Relaxed structures: Co6PdGaN2

Shear strain was applied to Co6PdGaN2 between [110] and [001]. The strain is the decrease of the right angle between them, in hundredths of a radian. Only the atoms relaxed in the strained cells.

Co6PdGaN2 (P4/mmm), +1.5% shear strain between [110] and [001], spin-polarized, relaxed in PBEsol (VASP):
{"group": "C2/m", "cell": {"a": 5.248, "b": 5.248, "c": 7.442, "beta": 90.86}, "sites": [["Co", "2b", 0, 0.5, 0], ["Co", "2d", 0, 0.5, 0.5], ["Co", "8j", 0.2485, 0.2506, 0.2625], ["Ga", "2c", 0, 0, 0.5], ["N", "4i", 0.0027, 0.5, 0.7534], ["Pd", "2a", 0, 0, 0]]}

Co6PdGaN2 (P4/mmm), +3% shear strain between [110] and [001], spin-polarized, relaxed in PBEsol (VASP):
{"group": "C2/m", "cell": {"a": 5.249, "b": 5.248, "c": 7.442, "beta": 91.72}, "sites": [["Co", "2b", 0, 0.5, 0], ["Co", "2d", 0, 0.5, 0.5], ["Co", "8j", 0.2469, 0.2512, 0.2627], ["Ga", "2c", 0, 0, 0.5], ["N", "4i", 0.0053, 0.5, 0.7535], ["Pd", "2a", 0, 0, 0]]}

Co6PdGaN2 (P4/mmm), +4.5% shear strain between [110] and [001], spin-polarized, relaxed in PBEsol (VASP):
{"group": "C2/m", "cell": {"a": 5.249, "b": 5.248, "c": 7.443, "beta": 92.58}, "sites": [["Co", "2b", 0, 0.5, 0], ["Co", "2d", 0, 0.5, 0.5], ["Co", "8j", 0.2451, 0.2518, 0.2631], ["Ga", "2c", 0, 0, 0.5], ["N", "4i", 0.0082, 0.5, 0.7537], ["Pd", "2a", 0, 0, 0]]}
